Relaxed structures: ZrAgZnSn

One point defect at a time was put into ZrAgZnSn: Zr-on-Zn antisite; Zr vacancy. The perfect cell has 32 atoms. Its lattice was held, and the atoms relaxed.

ZrAgZnSn (Pmmm), relaxed in r2SCAN+rVV10:
{"group": "Pmmm", "cell": {"a": 4.098, "b": 4.215, "c": 4.361}, "sites": [["Ag", "1g", 0, 0.5, 0.5], ["Sn", "1f", 0.5, 0.5, 0], ["Zn", "1d", 0.5, 0, 0.5], ["Zr", "1a", 0, 0, 0]]}

A neutral Zr-on-Zn antisite in ZrAgZnSn (Pmmm), 32-atom cell, relaxed in r2SCAN:
{"group": "Fmmm", "cell": {"a": 8.776, "b": 16.451, "c": 16.912}, "sites": [["Ag", "16m", 0, 0.124, 0.1282], ["Ag", "16m", 0, 0.1271, 0.3727], ["Sn", "16j", 0.25, 0.25, 0.1273], ["Sn", "16n", 0.2469, 0, 0.1243], ["Zn", "4a", 0, 0, 0], ["Zn", "8c", 0, 0.25, 0.25], ["Zn", "8h", 0, 0.2448, 0.5], ["Zn", "8i", 0, 0, 0.253], ["Zr", "4b", 0, 0, 0.5], ["Zr", "16k", 0.25, 0.1241, 0.25], ["Zr", "16o", 0.2396, 0.1282, 0]]}

A neutral Zr-on-Zn antisite in ZrAgZnSn (Pmmm), 32-atom cell, relaxed in PBEsol:
{"group": "Fmmm", "cell": {"a": 8.667, "b": 16.309, "c": 16.798}, "sites": [["Ag", "16m", 0, 0.1242, 0.1278], ["Ag", "16m", 0, 0.1269, 0.3726], ["Sn", "16j", 0.25, 0.25, 0.1271], ["Sn", "16n", 0.2471, 0, 0.1245], ["Zn", "4a", 0, 0, 0], ["Zn", "8c", 0, 0.25, 0.25], ["Zn", "8h", 0, 0.2452, 0.5], ["Zn", "8i", 0, 0, 0.2526], ["Zr", "4b", 0, 0, 0.5], ["Zr", "16k", 0.25, 0.1241, 0.25], ["Zr", "16o", 0.2404, 0.1278, 0]]}

A neutral Zr-on-Zn antisite in ZrAgZnSn (Pmmm), 32-atom cell, relaxed in r2SCAN+rVV10:
{"group": "Fmmm", "cell": {"a": 8.723, "b": 16.392, "c": 16.858}, "sites": [["Ag", "16m", 0, 0.1242, 0.1282], ["Ag", "16m", 0, 0.127, 0.3727], ["Sn", "16j", 0.25, 0.25, 0.1273], ["Sn", "16n", 0.2465, 0, 0.1244], ["Zn", "4a", 0, 0, 0], ["Zn", "8c", 0, 0.25, 0.25], ["Zn", "8h", 0, 0.2446, 0.5], ["Zn", "8i", 0, 0, 0.253], ["Zr", "4b", 0, 0, 0.5], ["Zr", "16k", 0.25, 0.1241, 0.25], ["Zr", "16o", 0.2395, 0.1281, 0]]}

A neutral Zr vacancy in ZrAgZnSn (Pmmm), 32-atom cell, relaxed in r2SCAN:
{"group": "Fmmm", "cell": {"a": 8.776, "b": 16.451, "c": 16.912}, "sites": [["Ag", "16j", 0.25, 0.25, 0.1246], ["Ag", "16n", 0.2414, 0, 0.1188], ["Sn", "16m", 0, 0.1212, 0.1216], ["Sn", "16m", 0, 0.1251, 0.375], ["Zn", "16k", 0.25, 0.1253, 0.25], ["Zn", "16o", 0.243, 0.1228, 0], ["Zr", "4b", 0, 0, 0.5], ["Zr", "8c", 0, 0.25, 0.25], ["Zr", "8h", 0, 0.2498, 0.5], ["Zr", "8i", 0, 0, 0.2517]]}

A neutral Zr vacancy in ZrAgZnSn (Pmmm), 32-atom cell, relaxed in PBEsol:
{"group": "Fmmm", "cell": {"a": 8.667, "b": 16.309, "c": 16.798}, "sites": [["Ag", "16j", 0.25, 0.25, 0.1245], ["Ag", "16n", 0.2436, 0, 0.12], ["Sn", "16m", 0, 0.1205, 0.1208], ["Sn", "16m", 0, 0.1252, 0.3748], ["Zn", "16k", 0.25, 0.1254, 0.25], ["Zn", "16o", 0.2439, 0.1231, 0], ["Zr", "4b", 0, 0, 0.5], ["Zr", "8c", 0, 0.25, 0.25], ["Zr", "8h", 0, 0.2494, 0.5], ["Zr", "8i", 0, 0, 0.2514]]}

A neutral Zr vacancy in ZrAgZnSn (Pmmm), 32-atom cell, relaxed in r2SCAN+rVV10:
{"group": "Fmmm", "cell": {"a": 8.723, "b": 16.392, "c": 16.858}, "sites": [["Ag", "16j", 0.25, 0.25, 0.1245], ["Ag", "16n", 0.2412, 0, 0.1186], ["Sn", "16m", 0, 0.1211, 0.1214], ["Sn", "16m", 0, 0.1251, 0.3749], ["Zn", "16k", 0.25, 0.1252, 0.25], ["Zn", "16o", 0.2427, 0.1226, 0], ["Zr", "4b", 0, 0, 0.5], ["Zr", "8c", 0, 0.25, 0.25], ["Zr", "8h", 0, 0.2495, 0.5], ["Zr", "8i", 0, 0, 0.2517]]}
